Relaxed structures: Mg3Pd4In2

In Mg3Pd4In2, every In atom was replaced by Cd, Hg or Pb. Each began in the structure of Mg3Pd4In2, and the atoms and the lattice relaxed within its symmetry.

Mg3Pd4In2 (P-3m1), relaxed in PBEsol:
{"group": "P-3m1", "cell": {"a": 4.505, "c": 8.569}, "sites": [["In", "2d", "1/3", "2/3", 0.7842], ["Mg", "1a", 0, 0, 0], ["Mg", "2d", "1/3", "2/3", 0.4229], ["Pd", "2c", 0, 0, 0.3324], ["Pd", "2d", "1/3", "2/3", 0.1063]]}

Mg3Pd4In2 (P-3m1), relaxed in HSE06:
{"group": "P-3m1", "cell": {"a": 4.532, "c": 8.668}, "sites": [["In", "2d", "1/3", "2/3", 0.785], ["Mg", "1a", 0, 0, 0], ["Mg", "2d", "1/3", "2/3", 0.4207], ["Pd", "2c", 0, 0, 0.3317], ["Pd", "2d", "1/3", "2/3", 0.1061]]}

Mg3Pd4In2 (P-3m1), relaxed in HSEsol:
{"group": "P-3m1", "cell": {"a": 4.487, "c": 8.579}, "sites": [["In", "2d", "1/3", "2/3", 0.7852], ["Mg", "1a", 0, 0, 0], ["Mg", "2d", "1/3", "2/3", 0.4213], ["Pd", "2c", 0, 0, 0.3313], ["Pd", "2d", "1/3", "2/3", 0.1063]]}

Mg3Pd4Cd2 (P-3m1), relaxed in PBEsol:
{"group": "P-3m1", "cell": {"a": 4.503, "c": 8.431}, "sites": [["Cd", "2d", "1/3", "2/3", 0.78], ["Mg", "1a", 0, 0, 0], ["Mg", "2d", "1/3", "2/3", 0.4215], ["Pd", "2c", 0, 0, 0.3329], ["Pd", "2d", "1/3", "2/3", 0.1048]]}

Mg3Pd4Cd2 (P-3m1), relaxed in HSE06:
{"group": "P-3m1", "cell": {"a": 4.543, "c": 8.537}, "sites": [["Cd", "2d", "1/3", "2/3", 0.7807], ["Mg", "1a", 0, 0, 0], ["Mg", "2d", "1/3", "2/3", 0.4189], ["Pd", "2c", 0, 0, 0.333], ["Pd", "2d", "1/3", "2/3", 0.1044]]}

Mg3Pd4Cd2 (P-3m1), relaxed in HSEsol:
{"group": "P-3m1", "cell": {"a": 4.495, "c": 8.429}, "sites": [["Cd", "2d", "1/3", "2/3", 0.7807], ["Mg", "1a", 0, 0, 0], ["Mg", "2d", "1/3", "2/3", 0.4198], ["Pd", "2c", 0, 0, 0.3318], ["Pd", "2d", "1/3", "2/3", 0.1047]]}

Mg3Pd4Hg2 (P-3m1), relaxed in PBEsol:
{"group": "P-3m1", "cell": {"a": 4.526, "c": 8.412}, "sites": [["Hg", "2d", "1/3", "2/3", 0.7745], ["Mg", "1a", 0, 0, 0], ["Mg", "2d", "1/3", "2/3", 0.4206], ["Pd", "2c", 0, 0, 0.3346], ["Pd", "2d", "1/3", "2/3", 0.1025]]}

Mg3Pd4Hg2 (P-3m1), relaxed in HSE06:
{"group": "P-3m1", "cell": {"a": 4.564, "c": 8.501}, "sites": [["Hg", "2d", "1/3", "2/3", 0.7748], ["Mg", "1a", 0, 0, 0], ["Mg", "2d", "1/3", "2/3", 0.4179], ["Pd", "2c", 0, 0, 0.3344], ["Pd", "2d", "1/3", "2/3", 0.102]]}

Mg3Pd4Hg2 (P-3m1), relaxed in HSEsol:
{"group": "P-3m1", "cell": {"a": 4.517, "c": 8.4}, "sites": [["Hg", "2d", "1/3", "2/3", 0.7751], ["Mg", "1a", 0, 0, 0], ["Mg", "2d", "1/3", "2/3", 0.4188], ["Pd", "2c", 0, 0, 0.3334], ["Pd", "2d", "1/3", "2/3", 0.1025]]}

Mg3Pd4Pb2 (P-3m1), unstable to distortion according to a learned potential, relaxed in PBEsol:
{"group": "P-3m1", "cell": {"a": 4.583, "c": 8.778}, "sites": [["Mg", "1a", 0, 0, 0], ["Mg", "2d", "1/3", "2/3", 0.4213], ["Pb", "2d", "1/3", "2/3", 0.7821], ["Pd", "2c", 0, 0, 0.3426], ["Pd", "2d", "1/3", "2/3", 0.1024]]}

Mg3Pd4Pb2 (P-3m1), unstable to distortion according to a learned potential, relaxed in HSE06:
{"group": "P-3m1", "cell": {"a": 4.609, "c": 8.838}, "sites": [["Mg", "1a", 0, 0, 0], ["Mg", "2d", "1/3", "2/3", 0.4196], ["Pb", "2d", "1/3", "2/3", 0.782], ["Pd", "2c", 0, 0, 0.3416], ["Pd", "2d", "1/3", "2/3", 0.1019]]}

Mg3Pd4Pb2 (P-3m1), unstable to distortion according to a learned potential, relaxed in HSEsol:
{"group": "P-3m1", "cell": {"a": 4.564, "c": 8.736}, "sites": [["Mg", "1a", 0, 0, 0], ["Mg", "2d", "1/3", "2/3", 0.4204], ["Pb", "2d", "1/3", "2/3", 0.7823], ["Pd", "2c", 0, 0, 0.3407], ["Pd", "2d", "1/3", "2/3", 0.1027]]}

Mg3Pd4Cd2 (P-3m1), held on the lattice of Mg3Pd4In2, relaxed in r2SCAN:
{"group": "P-3m1", "cell": {"a": 4.527, "c": 8.617}, "sites": [["Cd", "2d", "1/3", "2/3", 0.7813], ["Mg", "1a", 0, 0, 0], ["Mg", "2d", "1/3", "2/3", 0.4197], ["Pd", "2c", 0, 0, 0.3342], ["Pd", "2d", "1/3", "2/3", 0.104]]}

Mg3Pd4Cd2 (P-3m1), held on the lattice of Mg3Pd4In2, relaxed in PBEsol:
{"group": "P-3m1", "cell": {"a": 4.505, "c": 8.569}, "sites": [["Cd", "2d", "1/3", "2/3", 0.7813], ["Mg", "1a", 0, 0, 0], ["Mg", "2d", "1/3", "2/3", 0.4199], ["Pd", "2c", 0, 0, 0.3338], ["Pd", "2d", "1/3", "2/3", 0.1041]]}

Mg3Pd4Cd2 (P-3m1), held on the lattice of Mg3Pd4In2, relaxed in HSE06:
{"group": "P-3m1", "cell": {"a": 4.532, "c": 8.669}, "sites": [["Cd", "2d", "1/3", "2/3", 0.7818], ["Mg", "1a", 0, 0, 0], ["Mg", "2d", "1/3", "2/3", 0.4178], ["Pd", "2c", 0, 0, 0.3342], ["Pd", "2d", "1/3", "2/3", 0.1037]]}

Mg3Pd4Cd2 (P-3m1), held on the lattice of Mg3Pd4In2, relaxed in HSEsol:
{"group": "P-3m1", "cell": {"a": 4.487, "c": 8.58}, "sites": [["Cd", "2d", "1/3", "2/3", 0.7821], ["Mg", "1a", 0, 0, 0], ["Mg", "2d", "1/3", "2/3", 0.4183], ["Pd", "2c", 0, 0, 0.333], ["Pd", "2d", "1/3", "2/3", 0.104]]}
